Relaxed structures: Ta6W6S12SbTe11

A second Sb atom was put on Te sites at different distances from the first, in Sb-doped TaWS2Te2. All runs used one cell of 36 atoms, in which the atoms and the lattice relaxed.

Ta6W6S12SbTe11 (P31m), relaxed in r2SCAN+D3(BJ):
{"group": "P31m", "cell": {"a": 5.781, "c": 26.934}, "sites": [["S", "1a", 0, 0, 0.2017], ["S", "1a", 0, 0, 0.5565], ["S", "1a", 0, 0, 0.6685], ["S", "2b", "1/3", "2/3", 0.2009], ["S", "2b", "1/3", "2/3", 0.5565], ["S", "2b", "1/3", "2/3", 0.6685], ["S", "3c", 0, 0.6667, 0.4443], ["Sb", "1a", 0, 0, 0.0613], ["Ta", "1a", 0, 0, 0.8656], ["Ta", "2b", "1/3", "2/3", 0.8648], ["Ta", "3c", 0, 0.673, 0.146], ["Te", "2b", "1/3", "2/3", 0.0695], ["Te", "3c", 0, 0.6653, 0.9396], ["Te", "3c", 0, 0.6666, 0.3191], ["Te", "3c", 0, 0.6674, 0.7907], ["W", "1a", 0, 0, 0.3898], ["W", "2b", "1/3", "2/3", 0.3898], ["W", "3c", 0, 0.6667, 0.6125]]}

Ta6W6S12SbTe11 (P31m), relaxed in rVV10:
{"group": "P31m", "cell": {"a": 5.876, "c": 27.234}, "sites": [["S", "1a", 0, 0, 0.2028], ["S", "1a", 0, 0, 0.5558], ["S", "1a", 0, 0, 0.6681], ["S", "2b", "1/3", "2/3", 0.2016], ["S", "2b", "1/3", "2/3", 0.5559], ["S", "2b", "1/3", "2/3", 0.6681], ["S", "3c", 0, 0.6667, 0.4453], ["Sb", "1a", 0, 0, 0.0616], ["Ta", "1a", 0, 0, 0.8646], ["Ta", "2b", "1/3", "2/3", 0.8639], ["Ta", "3c", 0, 0.673, 0.1467], ["Te", "2b", "1/3", "2/3", 0.07], ["Te", "3c", 0, 0.6653, 0.9392], ["Te", "3c", 0, 0.6666, 0.3196], ["Te", "3c", 0, 0.6672, 0.7892], ["W", "1a", 0, 0, 0.3908], ["W", "2b", "1/3", "2/3", 0.3908], ["W", "3c", 0, 0.6667, 0.6119]]}

Ta3W3S6SbTe5 (P31m), close pair, relaxed in r2SCAN+D3(BJ):
{"group": "P31m", "cell": {"a": 5.733, "c": 27.208}, "sites": [["S", "1a", 0, 0, 0.2035], ["S", "1a", 0, 0, 0.5564], ["S", "1a", 0, 0, 0.6678], ["S", "2b", "1/3", "2/3", 0.2038], ["S", "2b", "1/3", "2/3", 0.5564], ["S", "2b", "1/3", "2/3", 0.6678], ["S", "3c", 0, 0.6667, 0.4453], ["Sb", "2b", "1/3", "2/3", 0.0632], ["Ta", "1a", 0, 0, 0.8628], ["Ta", "2b", "1/3", "2/3", 0.8634], ["Ta", "3c", 0, 0.6632, 0.1483], ["Te", "1a", 0, 0, 0.0699], ["Te", "3c", 0, 0.6662, 0.7887], ["Te", "3c", 0, 0.6666, 0.3206], ["Te", "3c", 0, 0.6676, 0.9377], ["W", "1a", 0, 0, 0.3909], ["W", "2b", "1/3", "2/3", 0.3909], ["W", "3c", 0, 0.6667, 0.6121]]}

Ta3W3S6SbTe5 (P31m), close pair, relaxed in rVV10:
{"group": "P31m", "cell": {"a": 5.831, "c": 27.462}, "sites": [["S", "1a", 0, 0, 0.2043], ["S", "1a", 0, 0, 0.5557], ["S", "1a", 0, 0, 0.6676], ["S", "2b", "1/3", "2/3", 0.2047], ["S", "2b", "1/3", "2/3", 0.5557], ["S", "2b", "1/3", "2/3", 0.6675], ["S", "3c", 0, 0.6667, 0.4462], ["Sb", "2b", "1/3", "2/3", 0.0635], ["Ta", "1a", 0, 0, 0.862], ["Ta", "2b", "1/3", "2/3", 0.8625], ["Ta", "3c", 0, 0.6629, 0.149], ["Te", "1a", 0, 0, 0.0705], ["Te", "3c", 0, 0.6663, 0.7873], ["Te", "3c", 0, 0.6666, 0.3207], ["Te", "3c", 0, 0.6676, 0.9374], ["W", "1a", 0, 0, 0.3917], ["W", "2b", "1/3", "2/3", 0.3917], ["W", "3c", 0, 0.6667, 0.6116]]}

Ta3W3S6SbTe5 (Cm), middle pair, relaxed in r2SCAN+D3(BJ):
{"group": "Cm", "cell": {"a": 5.755, "b": 9.986, "c": 27.183, "beta": 90.09}, "sites": [["S", "2a", 0.0018, 0, 0.5551], ["S", "2a", 0.334, 0, 0.3327], ["S", "2a", 0.3347, 0, 0.4439], ["S", "2a", 0.3449, 0, 0.7973], ["S", "4b", 0.0017, 0.3333, 0.5551], ["S", "4b", 0.3284, 0.3428, 0.7977], ["S", "4b", 0.3339, 0.3333, 0.3327], ["S", "4b", 0.3347, 0.3333, 0.4439], ["Sb", "2a", 0.3394, 0, 0.9346], ["Sb", "2a", 0.4954, 0.5, 0.056], ["Ta", "2a", 0.0322, 0, 0.8548], ["Ta", "2a", 0.3163, 0, 0.1378], ["Ta", "4b", 0.3388, 0.3321, 0.1391], ["Ta", "4b", 0.4816, 0.1794, 0.8514], ["Te", "2a", 0.0028, 0, 0.6794], ["Te", "2a", 0.4971, 0.5, 0.2125], ["Te", "4b", 0.0023, 0.3332, 0.0628], ["Te", "4b", 0.0025, 0.3332, 0.6795], ["Te", "4b", 0.3239, 0.3336, 0.9287], ["Te", "4b", 0.498, 0.1647, 0.211], ["W", "2a", 0.0009, 0, 0.3883], ["W", "2a", 0.3357, 0, 0.6093], ["W", "4b", 0.0009, 0.3333, 0.3883], ["W", "4b", 0.3355, 0.3334, 0.6093]]}

Ta3W3S6SbTe5 (Cm), middle pair, relaxed in rVV10:
{"group": "Cm", "cell": {"a": 5.847, "b": 10.141, "c": 27.449, "beta": 90.1}, "sites": [["S", "2a", 0.0014, 0, 0.5542], ["S", "2a", 0.3336, 0, 0.333], ["S", "2a", 0.3345, 0, 0.4447], ["S", "2a", 0.3454, 0, 0.796], ["S", "4b", 0.0012, 0.3334, 0.5541], ["S", "4b", 0.3288, 0.3428, 0.7965], ["S", "4b", 0.3335, 0.3333, 0.333], ["S", "4b", 0.3345, 0.3333, 0.4447], ["Sb", "2a", 0.3388, 0, 0.9345], ["Sb", "2a", 0.4966, 0.5, 0.0559], ["Ta", "2a", 0.0328, 0, 0.8538], ["Ta", "2a", 0.3206, 0, 0.1389], ["Ta", "4b", 0.3376, 0.3347, 0.1398], ["Ta", "4b", 0.4823, 0.1794, 0.8505], ["Te", "2a", 0.0026, 0, 0.6793], ["Te", "2a", 0.4987, 0.5, 0.2144], ["Te", "4b", 0.0005, 0.3332, 0.063], ["Te", "4b", 0.0025, 0.3331, 0.6794], ["Te", "4b", 0.324, 0.3338, 0.9283], ["Te", "4b", 0.4988, 0.1657, 0.2125], ["W", "2a", 0.0006, 0, 0.3888], ["W", "2a", 0.3354, 0, 0.6086], ["W", "4b", 0.0006, 0.3333, 0.3888], ["W", "4b", 0.3351, 0.3333, 0.6085]]}

Ta3W3S6SbTe5 (Cm), far pair, relaxed in r2SCAN+D3(BJ):
{"group": "Cm", "cell": {"a": 5.791, "b": 10.13, "c": 26.902, "beta": 90.16}, "sites": [["S", "2a", 0.1546, 0.5, 0.2006], ["S", "2a", 0.1637, 0.5, 0.5568], ["S", "2a", 0.1649, 0.5, 0.6683], ["S", "2a", 0.4988, 0.5, 0.4456], ["S", "4b", 0.1637, 0.1667, 0.5568], ["S", "4b", 0.1653, 0.1666, 0.6684], ["S", "4b", 0.1725, 0.1566, 0.2002], ["S", "4b", 0.4975, 0.1663, 0.4449], ["Sb", "2a", 0.1589, 0.5, 0.0633], ["Sb", "2a", 0.4968, 0.5, 0.3184], ["Ta", "2a", 0.1453, 0.5, 0.864], ["Ta", "2a", 0.4673, 0.5, 0.1431], ["Ta", "4b", 0.0206, 0.32, 0.1467], ["Ta", "4b", 0.1782, 0.1551, 0.8634], ["Te", "2a", 0, 0, 0.9375], ["Te", "2a", 0.4969, 0.5, 0.7898], ["Te", "4b", 0.006, 0.3307, 0.7901], ["Te", "4b", 0.0074, 0.3301, 0.9371], ["Te", "4b", 0.176, 0.1655, 0.0691], ["Te", "4b", 0.4968, 0.1664, 0.3218], ["W", "2a", 0.1684, 0.5, 0.3927], ["W", "2a", 0.4982, 0.5, 0.6126], ["W", "4b", 0.161, 0.1653, 0.3926], ["W", "4b", 0.4982, 0.1667, 0.6126]]}

Ta3W3S6SbTe5 (Cm), far pair, relaxed in rVV10:
{"group": "Cm", "cell": {"a": 5.876, "b": 10.265, "c": 27.195, "beta": 90.2}, "sites": [["S", "2a", 0.1548, 0.5, 0.2017], ["S", "2a", 0.1633, 0.5, 0.5561], ["S", "2a", 0.1649, 0.5, 0.6682], ["S", "2a", 0.4993, 0.5, 0.4467], ["S", "4b", 0.1634, 0.1667, 0.5561], ["S", "4b", 0.1652, 0.1666, 0.6682], ["S", "4b", 0.1727, 0.1569, 0.2013], ["S", "4b", 0.4982, 0.1664, 0.4459], ["Sb", "2a", 0.1619, 0.5, 0.0634], ["Sb", "2a", 0.4971, 0.5, 0.3177], ["Ta", "2a", 0.1471, 0.5, 0.8632], ["Ta", "2a", 0.4676, 0.5, 0.1442], ["Ta", "4b", 0.0202, 0.3201, 0.1475], ["Ta", "4b", 0.1777, 0.1557, 0.8627], ["Te", "2a", 0.4961, 0.5, 0.7882], ["Te", "2a", 0.4998, 0.5, 0.9376], ["Te", "4b", 0.0044, 0.331, 0.7885], ["Te", "4b", 0.0062, 0.3304, 0.9373], ["Te", "4b", 0.1757, 0.1656, 0.0694], ["Te", "4b", 0.4972, 0.1665, 0.3217], ["W", "2a", 0.1693, 0.5, 0.3932], ["W", "2a", 0.498, 0.5, 0.6122], ["W", "4b", 0.1614, 0.1649, 0.3931], ["W", "4b", 0.498, 0.1667, 0.6122]]}
